Relaxed structures: TiZn2Si

Biaxial strain was applied to TiZn2Si in the (001) plane. Positive strain is tensile. The atoms and the rest of the lattice relaxed, so that the only stress is the imposed one.

TiZn2Si (P4/mmm), relaxed in SOGGA (VASP):
{"group": "P4/mmm", "cell": {"a": 3.726, "c": 3.938}, "sites": [["Si", "1c", 0.5, 0.5, 0], ["Ti", "1a", 0, 0, 0], ["Zn", "2e", 0, 0.5, 0.5]]}

TiZn2Si (P4/mmm), relaxed in LDA (our DFT code):
{"group": "P4/mmm", "cell": {"a": 3.697, "c": 3.908}, "sites": [["Si", "1c", 0.5, 0.5, 0], ["Ti", "1a", 0, 0, 0], ["Zn", "2e", 0, 0.5, 0.5]]}

TiZn2Si (P4/mmm), relaxed in rSCAN (VASP):
{"group": "P4/mmm", "cell": {"a": 3.758, "c": 3.971}, "sites": [["Si", "1c", 0.5, 0.5, 0], ["Ti", "1a", 0, 0, 0], ["Zn", "2e", 0, 0.5, 0.5]]}

TiZn2Si (P4/mmm), relaxed in HSEsol (our DFT code):
{"group": "P4/mmm", "cell": {"a": 3.737, "c": 3.949}, "sites": [["Si", "1c", 0.5, 0.5, 0], ["Ti", "1a", 0, 0, 0], ["Zn", "2e", 0, 0.5, 0.5]]}

TiZn2Si (P4/mmm), -2% biaxial strain in the (001) plane, relaxed in r2SCAN (our DFT code):
{"group": "P4/mmm", "cell": {"a": 3.683, "c": 4.02}, "sites": [["Si", "1c", 0.5, 0.5, 0], ["Ti", "1a", 0, 0, 0], ["Zn", "2e", 0, 0.5, 0.5]]}

TiZn2Si (P4/mmm), -2% biaxial strain in the (001) plane, relaxed in PBEsol (VASP):
{"group": "P4/mmm", "cell": {"a": 3.662, "c": 4.01}, "sites": [["Si", "1c", 0.5, 0.5, 0], ["Ti", "1a", 0, 0, 0], ["Zn", "2e", 0, 0.5, 0.5]]}

TiZn2Si (P4/mmm), -2% biaxial strain in the (001) plane, relaxed in SOGGA (VASP):
{"group": "P4/mmm", "cell": {"a": 3.651, "c": 3.992}, "sites": [["Si", "1c", 0.5, 0.5, 0], ["Ti", "1a", 0, 0, 0], ["Zn", "2e", 0, 0.5, 0.5]]}

TiZn2Si (P4/mmm), -2% biaxial strain in the (001) plane, relaxed in LDA (our DFT code):
{"group": "P4/mmm", "cell": {"a": 3.623, "c": 3.963}, "sites": [["Si", "1c", 0.5, 0.5, 0], ["Ti", "1a", 0, 0, 0], ["Zn", "2e", 0, 0.5, 0.5]]}

TiZn2Si (P4/mmm), -2% biaxial strain in the (001) plane, relaxed in rSCAN (VASP):
{"group": "P4/mmm", "cell": {"a": 3.683, "c": 4.03}, "sites": [["Si", "1c", 0.5, 0.5, 0], ["Ti", "1a", 0, 0, 0], ["Zn", "2e", 0, 0.5, 0.5]]}

TiZn2Si (P4/mmm), -2% biaxial strain in the (001) plane, relaxed in HSE06 (our DFT code):
{"group": "P4/mmm", "cell": {"a": 3.697, "c": 4.044}, "sites": [["Si", "1c", 0.5, 0.5, 0], ["Ti", "1a", 0, 0, 0], ["Zn", "2e", 0, 0.5, 0.5]]}

TiZn2Si (P4/mmm), -2% biaxial strain in the (001) plane, relaxed in HSEsol (our DFT code):
{"group": "P4/mmm", "cell": {"a": 3.663, "c": 3.996}, "sites": [["Si", "1c", 0.5, 0.5, 0], ["Ti", "1a", 0, 0, 0], ["Zn", "2e", 0, 0.5, 0.5]]}

TiZn2Si (P4/mmm), -1% biaxial strain in the (001) plane, relaxed in r2SCAN (our DFT code):
{"group": "P4/mmm", "cell": {"a": 3.72, "c": 3.995}, "sites": [["Si", "1c", 0.5, 0.5, 0], ["Ti", "1a", 0, 0, 0], ["Zn", "2e", 0, 0.5, 0.5]]}

TiZn2Si (P4/mmm), -1% biaxial strain in the (001) plane, relaxed in PBEsol (VASP):
{"group": "P4/mmm", "cell": {"a": 3.7, "c": 3.983}, "sites": [["Si", "1c", 0.5, 0.5, 0], ["Ti", "1a", 0, 0, 0], ["Zn", "2e", 0, 0.5, 0.5]]}

TiZn2Si (P4/mmm), -1% biaxial strain in the (001) plane, relaxed in SOGGA (VASP):
{"group": "P4/mmm", "cell": {"a": 3.689, "c": 3.964}, "sites": [["Si", "1c", 0.5, 0.5, 0], ["Ti", "1a", 0, 0, 0], ["Zn", "2e", 0, 0.5, 0.5]]}

TiZn2Si (P4/mmm), -1% biaxial strain in the (001) plane, relaxed in LDA (our DFT code):
{"group": "P4/mmm", "cell": {"a": 3.66, "c": 3.935}, "sites": [["Si", "1c", 0.5, 0.5, 0], ["Ti", "1a", 0, 0, 0], ["Zn", "2e", 0, 0.5, 0.5]]}

TiZn2Si (P4/mmm), -1% biaxial strain in the (001) plane, relaxed in rSCAN (VASP):
{"group": "P4/mmm", "cell": {"a": 3.72, "c": 4.002}, "sites": [["Si", "1c", 0.5, 0.5, 0], ["Ti", "1a", 0, 0, 0], ["Zn", "2e", 0, 0.5, 0.5]]}

TiZn2Si (P4/mmm), -1% biaxial strain in the (001) plane, relaxed in HSE06 (our DFT code):
{"group": "P4/mmm", "cell": {"a": 3.734, "c": 4.017}, "sites": [["Si", "1c", 0.5, 0.5, 0], ["Ti", "1a", 0, 0, 0], ["Zn", "2e", 0, 0.5, 0.5]]}

TiZn2Si (P4/mmm), -1% biaxial strain in the (001) plane, relaxed in HSEsol (our DFT code):
{"group": "P4/mmm", "cell": {"a": 3.7, "c": 3.97}, "sites": [["Si", "1c", 0.5, 0.5, 0], ["Ti", "1a", 0, 0, 0], ["Zn", "2e", 0, 0.5, 0.5]]}

TiZn2Si (P4/mmm), +1% biaxial strain in the (001) plane, relaxed in r2SCAN (our DFT code):
{"group": "P4/mmm", "cell": {"a": 3.795, "c": 3.948}, "sites": [["Si", "1c", 0.5, 0.5, 0], ["Ti", "1a", 0, 0, 0], ["Zn", "2e", 0, 0.5, 0.5]]}

TiZn2Si (P4/mmm), +1% biaxial strain in the (001) plane, relaxed in PBEsol (VASP):
{"group": "P4/mmm", "cell": {"a": 3.774, "c": 3.93}, "sites": [["Si", "1c", 0.5, 0.5, 0], ["Ti", "1a", 0, 0, 0], ["Zn", "2e", 0, 0.5, 0.5]]}

TiZn2Si (P4/mmm), +1% biaxial strain in the (001) plane, relaxed in SOGGA (VASP):
{"group": "P4/mmm", "cell": {"a": 3.763, "c": 3.913}, "sites": [["Si", "1c", 0.5, 0.5, 0], ["Ti", "1a", 0, 0, 0], ["Zn", "2e", 0, 0.5, 0.5]]}

TiZn2Si (P4/mmm), +1% biaxial strain in the (001) plane, relaxed in LDA (our DFT code):
{"group": "P4/mmm", "cell": {"a": 3.734, "c": 3.883}, "sites": [["Si", "1c", 0.5, 0.5, 0], ["Ti", "1a", 0, 0, 0], ["Zn", "2e", 0, 0.5, 0.5]]}

TiZn2Si (P4/mmm), +1% biaxial strain in the (001) plane, relaxed in rSCAN (VASP):
{"group": "P4/mmm", "cell": {"a": 3.795, "c": 3.951}, "sites": [["Si", "1c", 0.5, 0.5, 0], ["Ti", "1a", 0, 0, 0], ["Zn", "2e", 0, 0.5, 0.5]]}

TiZn2Si (P4/mmm), +1% biaxial strain in the (001) plane, relaxed in HSE06 (our DFT code):
{"group": "P4/mmm", "cell": {"a": 3.81, "c": 3.974}, "sites": [["Si", "1c", 0.5, 0.5, 0], ["Ti", "1a", 0, 0, 0], ["Zn", "2e", 0, 0.5, 0.5]]}

TiZn2Si (P4/mmm), +1% biaxial strain in the (001) plane, relaxed in HSEsol (our DFT code):
{"group": "P4/mmm", "cell": {"a": 3.775, "c": 3.928}, "sites": [["Si", "1c", 0.5, 0.5, 0], ["Ti", "1a", 0, 0, 0], ["Zn", "2e", 0, 0.5, 0.5]]}

TiZn2Si (P4/mmm), +2% biaxial strain in the (001) plane, relaxed in r2SCAN (our DFT code):
{"group": "P4/mmm", "cell": {"a": 3.833, "c": 3.924}, "sites": [["Si", "1c", 0.5, 0.5, 0], ["Ti", "1a", 0, 0, 0], ["Zn", "2e", 0, 0.5, 0.5]]}

TiZn2Si (P4/mmm), +2% biaxial strain in the (001) plane, relaxed in PBEsol (VASP):
{"group": "P4/mmm", "cell": {"a": 3.812, "c": 3.903}, "sites": [["Si", "1c", 0.5, 0.5, 0], ["Ti", "1a", 0, 0, 0], ["Zn", "2e", 0, 0.5, 0.5]]}

TiZn2Si (P4/mmm), +2% biaxial strain in the (001) plane, relaxed in SOGGA (VASP):
{"group": "P4/mmm", "cell": {"a": 3.801, "c": 3.886}, "sites": [["Si", "1c", 0.5, 0.5, 0], ["Ti", "1a", 0, 0, 0], ["Zn", "2e", 0, 0.5, 0.5]]}

TiZn2Si (P4/mmm), +2% biaxial strain in the (001) plane, relaxed in LDA (our DFT code):
{"group": "P4/mmm", "cell": {"a": 3.771, "c": 3.856}, "sites": [["Si", "1c", 0.5, 0.5, 0], ["Ti", "1a", 0, 0, 0], ["Zn", "2e", 0, 0.5, 0.5]]}

TiZn2Si (P4/mmm), +2% biaxial strain in the (001) plane, relaxed in rSCAN (VASP):
{"group": "P4/mmm", "cell": {"a": 3.833, "c": 3.924}, "sites": [["Si", "1c", 0.5, 0.5, 0], ["Ti", "1a", 0, 0, 0], ["Zn", "2e", 0, 0.5, 0.5]]}

TiZn2Si (P4/mmm), +2% biaxial strain in the (001) plane, relaxed in HSE06 (our DFT code):
{"group": "P4/mmm", "cell": {"a": 3.848, "c": 3.954}, "sites": [["Si", "1c", 0.5, 0.5, 0], ["Ti", "1a", 0, 0, 0], ["Zn", "2e", 0, 0.5, 0.5]]}

TiZn2Si (P4/mmm), +2% biaxial strain in the (001) plane, relaxed in HSEsol (our DFT code):
{"group": "P4/mmm", "cell": {"a": 3.812, "c": 3.908}, "sites": [["Si", "1c", 0.5, 0.5, 0], ["Ti", "1a", 0, 0, 0], ["Zn", "2e", 0, 0.5, 0.5]]}

TiZn2Si (P4/mmm), +2% biaxial strain in the (001) plane, other dimensions held, relaxed in r2SCAN (our DFT code):
{"group": "P4/mmm", "cell": {"a": 3.833, "c": 3.971}, "sites": [["Si", "1c", 0.5, 0.5, 0], ["Ti", "1a", 0, 0, 0], ["Zn", "2e", 0, 0.5, 0.5]]}

TiZn2Si (P4/mmm), +2% biaxial strain in the (001) plane, other dimensions held, relaxed in PBEsol (VASP):
{"group": "P4/mmm", "cell": {"a": 3.812, "c": 3.956}, "sites": [["Si", "1c", 0.5, 0.5, 0], ["Ti", "1a", 0, 0, 0], ["Zn", "2e", 0, 0.5, 0.5]]}

TiZn2Si (P4/mmm), +2% biaxial strain in the (001) plane, other dimensions held, relaxed in SOGGA (VASP):
{"group": "P4/mmm", "cell": {"a": 3.801, "c": 3.938}, "sites": [["Si", "1c", 0.5, 0.5, 0], ["Ti", "1a", 0, 0, 0], ["Zn", "2e", 0, 0.5, 0.5]]}

TiZn2Si (P4/mmm), +2% biaxial strain in the (001) plane, other dimensions held, relaxed in LDA (our DFT code):
{"group": "P4/mmm", "cell": {"a": 3.771, "c": 3.908}, "sites": [["Si", "1c", 0.5, 0.5, 0], ["Ti", "1a", 0, 0, 0], ["Zn", "2e", 0, 0.5, 0.5]]}

TiZn2Si (P4/mmm), +2% biaxial strain in the (001) plane, other dimensions held, relaxed in rSCAN (VASP):
{"group": "P4/mmm", "cell": {"a": 3.833, "c": 3.971}, "sites": [["Si", "1c", 0.5, 0.5, 0], ["Ti", "1a", 0, 0, 0], ["Zn", "2e", 0, 0.5, 0.5]]}

TiZn2Si (P4/mmm), +2% biaxial strain in the (001) plane, other dimensions held, relaxed in HSE06 (our DFT code):
{"group": "P4/mmm", "cell": {"a": 3.848, "c": 3.995}, "sites": [["Si", "1c", 0.5, 0.5, 0], ["Ti", "1a", 0, 0, 0], ["Zn", "2e", 0, 0.5, 0.5]]}

TiZn2Si (P4/mmm), +2% biaxial strain in the (001) plane, other dimensions held, relaxed in HSEsol (our DFT code):
{"group": "P4/mmm", "cell": {"a": 3.812, "c": 3.948}, "sites": [["Si", "1c", 0.5, 0.5, 0], ["Ti", "1a", 0, 0, 0], ["Zn", "2e", 0, 0.5, 0.5]]}
